Relaxed structures: Ga2AlAs3

In Ga2AlAs3, one As atom in 12 (next to 2 Al and 2 Ga) was replaced by Si or Sb. All runs used one cell of 24 atoms, in which the atoms and the lattice relaxed.

Ga2AlAs3 (P2), relaxed in PBE (GPAW):
{"group": "P2", "cell": {"a": 5.763, "b": 5.76, "c": 9.089, "beta": 108.48}, "sites": [["Al", "2e", 0.3332, 0, 0.1663], ["As", "1a", 0, 0.2477, 0], ["As", "1c", 0.5, 0.7523, 0], ["As", "2e", 0.1674, 0.7512, 0.3325], ["As", "2e", 0.3349, 0.2488, 0.6675], ["Ga", "1b", 0, 0, 0.5], ["Ga", "1d", 0.5, 0.5, 0.5], ["Ga", "2e", 0.1667, 0.5, 0.8334]]}

Si substituting for As (next to 2 Al and 2 Ga) in Ga2AlAs3 (P2), 1 in 12, relaxed in PBE (GPAW):
24
Lattice="0.0008 -8.1203 0.0088 -8.1203 0.0008 0.0088 2.0392 2.0392 -8.6813" pbc="T T T"
As -6.089 -4.059 -7.221
As -2.012 -4.051 -7.248
As -6.091 0.013 -7.218
As -2.014 0.003 -7.239
Ga -4.039 -4.05 -5.793
Ga 0.002 -4.05 -5.78
Ga -4.044 -0.003 -5.78
Ga 0.003 -0.008 -5.767
As -4.059 -6.076 -4.334
As 0.013 -6.079 -4.33
As -4.051 -2.034 -4.322
As 0.004 -2.035 -4.312
Al -6.079 -6.114 -2.878
Ga -2.025 -6.097 -2.878
Al -2.025 -2.024 -2.879
Ga -6.076 -1.963 -2.849
As -6.08 -4.061 -1.449
As -2.036 -4.05 -1.44
Si -6.109 0.023 -1.44
As -2.025 -0.007 -1.43
Ga -8.11 -4.061 0.007
Al -4.063 -4.062 0
Al -8.093 -0.006 0.007
Ga -4.124 -0.01 -0.03

Sb substituting for As (next to 2 Al and 2 Ga) in Ga2AlAs3 (P2), 1 in 12, relaxed in PBE (GPAW):
24
Lattice="-0.002 -8.2044 0.001 -8.2044 -0.002 0.001 2.0526 2.0526 -8.6767" pbc="T T T"
Ga -1.97 -6.164 -8.617
Al 1.951 -6.153 -8.59
As -2.033 -4.077 -7.255
As -6.172 -4.092 -7.208
As -6.171 -0.014 -7.205
As -2.031 -0.028 -7.212
Ga -4.075 -4.101 -5.818
Ga -0.027 -4.074 -5.784
Ga -4.099 -0.003 -5.784
Ga 0 -0.027 -5.749
As -4.09 -6.135 -4.361
As -0.012 -6.134 -4.359
As -4.074 -2.071 -4.355
As -0.024 -2.069 -4.312
Al -6.153 -6.054 -2.976
Ga -2.049 -6.148 -2.888
Ga -6.142 -2.133 -2.949
Al -2.057 -2.057 -2.879
As -6.143 -4.113 -1.444
As -2.061 -4.093 -1.445
Sb -6.165 0.011 -1.445
As -2.041 -0.011 -1.447
Al -4.097 -4.098 -0.012
Ga -0.006 -4.105 -0.003
